Crystal record: Pb2AuCuS2F2 (P-4m2)

This crystal was built from Sr2AgCuS2F2 (P-4m2) by replacing Sr by Pb, then replacing Ag by Au.

How was it computed?
The geometry is from r2SCAN (VASP, 520 eV cutoff) under symmetry constraints. Single-point runs followed with the hybrid HSE06 (VASP).

Computing times, on virtual CPUs of a shared AMD EPYC server
Method | k-points | One run
r2SCAN (VASP) | 6×6×3 | not given
r2SCAN (GPAW) | 6×6×3 | 7 min on 8 CPUs
TM (VASP) | 6×6×3 | not given
LAK (VASP) | 6×6×3 | not given
HSE12 (VASP) | 3×3×2 | not given
HSE06 (VASP) | 4×4×2 | not given
One run is the wall time to compute the 8-atom cell from scratch, at fixed geometry with those k-points, plus any analysis of its bands, orbitals and charges, which differs between methods. Semilocal runs correct the energies, forces and stresses of HSE06 (VASP) for a coarse k-mesh, and a single run's time leaves them out.

A machine-learned potential finds that this structure, once disturbed, distorts and gains at least 107 meV per atom. Spin-orbit coupling is left out of the properties listed below, though the crystal holds Pb. The formation energy's elemental references include the S8 molecule. The HSE06 k-mesh is coarse, which can put its gap about 0.05 eV off.

Where are the atoms?
The crystal is tetragonal (P-4m2). Its primitive cell in JSON:
{"lattice_angstrom": [[3.9744, 0.0, 0.0], [0.0, 3.9744, 0.0], [0.0, 0.0, 9.1298]], "species": ["F", "F", "S", "S", "Cu", "Pb", "Pb", "Au"], "fractional": [[0.5, 0.5, 0.5], [0.0, 0.0, 0.5], [0.0, 0.5, 0.8198], [0.5, 0.0, 0.1802], [0.5, 0.5, 0.0], [0.0, 0.5, 0.3301], [0.5, 0.0, 0.6699], [0.0, 0.0, 0.0]]}

What is known of its stability?
At 0 K, the machine-learned potential SevenNet-0 finds it unstable, with imaginary vibration at the zone centre (down to 140i cm⁻¹).

What does the calculation predict?
Property | Method and value
Band gap (eV) | r2SCAN gives 1.21, HSE06 gives 1.80
Formation energy (eV/atom) | r2SCAN gives −1.087
Volume per atom (Å³) | r2SCAN gives 18.03
Harmonic-mean electron mass (m_e) | r2SCAN gives 0.399, HSE06 gives 0.381

In r2SCAN the gap is indirect; the valence edge is mainly S p, Cu d and Au d. LAK in the program VASP disagrees on the harmonic-mean electron mass, giving 0.768 m_e.